Relaxed structures: Ge5Si7

Biaxial strain was applied to Ge5Si7 in the (10-10) plane. Positive strain is tensile. The atoms and the rest of the lattice relaxed, so that the only stress is the imposed one.

Ge5Si7 (P3m1), relaxed in PBE:
{"group": "P3m1", "cell": {"a": 3.93, "c": 19.477}, "sites": [["Ge", "1a", 0, 0, 0.1832], ["Ge", "1a", 0, 0, 0.5237], ["Ge", "1a", 0, 0, 0.6518], ["Ge", "1c", "2/3", "1/3", 0.3503], ["Ge", "1c", "2/3", "1/3", 0.4784], ["Si", "1a", 0, 0, 0.3084], ["Si", "1a", 0, 0, 0.8562], ["Si", "1a", 0, 0, 0.9786], ["Si", "1c", "2/3", "1/3", 0.0184], ["Si", "1c", "2/3", "1/3", 0.1406], ["Si", "1c", "2/3", "1/3", 0.694], ["Si", "1c", "2/3", "1/3", 0.8164]]}

Ge5Si7 (P3m1), -0.5% biaxial strain in the (10-10) plane, relaxed in PBE:
{"group": "Cm", "cell": {"a": 6.821, "b": 3.91, "c": 19.379, "beta": 90.0}, "sites": [["Ge", "2a", 0.167, 0.5, 0.4785], ["Ge", "2a", 0.1671, 0.5, 0.3503], ["Ge", "2a", 0.4996, 0.5, 0.6518], ["Ge", "2a", 0.4996, 0.5, 0.1832], ["Ge", "2a", 0.4996, 0.5, 0.5237], ["Si", "2a", 0.1669, 0.5, 0.6939], ["Si", "2a", 0.1669, 0.5, 0.1407], ["Si", "2a", 0.167, 0.5, 0.8164], ["Si", "2a", 0.167, 0.5, 0.0184], ["Si", "2a", 0.4997, 0.5, 0.8561], ["Si", "2a", 0.4997, 0.5, 0.9787], ["Si", "2a", 0.4998, 0.5, 0.3085]]}

Ge5Si7 (P3m1), -1% biaxial strain in the (10-10) plane, relaxed in PBE:
{"group": "Cm", "cell": {"a": 6.835, "b": 3.891, "c": 19.282, "beta": 90.0}, "sites": [["Ge", "2a", 0.1674, 0.5, 0.4785], ["Ge", "2a", 0.1676, 0.5, 0.3502], ["Ge", "2a", 0.4991, 0.5, 0.6518], ["Ge", "2a", 0.4992, 0.5, 0.1832], ["Ge", "2a", 0.4992, 0.5, 0.5236], ["Si", "2a", 0.1672, 0.5, 0.6938], ["Si", "2a", 0.1672, 0.5, 0.1409], ["Si", "2a", 0.1673, 0.5, 0.8164], ["Si", "2a", 0.1674, 0.5, 0.0183], ["Si", "2a", 0.4994, 0.5, 0.8559], ["Si", "2a", 0.4995, 0.5, 0.9788], ["Si", "2a", 0.4995, 0.5, 0.3086]]}

Ge5Si7 (P3m1), -1.5% biaxial strain in the (10-10) plane, relaxed in PBE:
{"group": "Cm", "cell": {"a": 6.853, "b": 3.871, "c": 19.185, "beta": 90.01}, "sites": [["Ge", "2a", 0.168, 0.5, 0.4785], ["Ge", "2a", 0.1682, 0.5, 0.3501], ["Ge", "2a", 0.4985, 0.5, 0.6519], ["Ge", "2a", 0.4987, 0.5, 0.1831], ["Ge", "2a", 0.4988, 0.5, 0.5236], ["Si", "2a", 0.1674, 0.5, 0.6937], ["Si", "2a", 0.1676, 0.5, 0.1409], ["Si", "2a", 0.1677, 0.5, 0.8166], ["Si", "2a", 0.1678, 0.5, 0.0181], ["Si", "2a", 0.499, 0.5, 0.8558], ["Si", "2a", 0.4991, 0.5, 0.9789], ["Si", "2a", 0.4993, 0.5, 0.3086]]}

Ge5Si7 (P3m1), -1.5% biaxial strain in the (10-10) plane, other dimensions held, relaxed in PBE:
{"group": "Cm", "cell": {"a": 6.807, "b": 3.871, "c": 19.185, "beta": 90.0}, "sites": [["Ge", "2a", 0.1675, 0.5, 0.5215], ["Ge", "2a", 0.1677, 0.5, 0.6497], ["Ge", "2a", 0.499, 0.5, 0.3483], ["Ge", "2a", 0.4991, 0.5, 0.8167], ["Ge", "2a", 0.4992, 0.5, 0.4764], ["Si", "2a", 0.1672, 0.5, 0.3063], ["Si", "2a", 0.1673, 0.5, 0.8591], ["Si", "2a", 0.1674, 0.5, 0.1836], ["Si", "2a", 0.1674, 0.5, 0.9817], ["Si", "2a", 0.4994, 0.5, 0.1441], ["Si", "2a", 0.4994, 0.5, 0.0212], ["Si", "2a", 0.4995, 0.5, 0.6913]]}
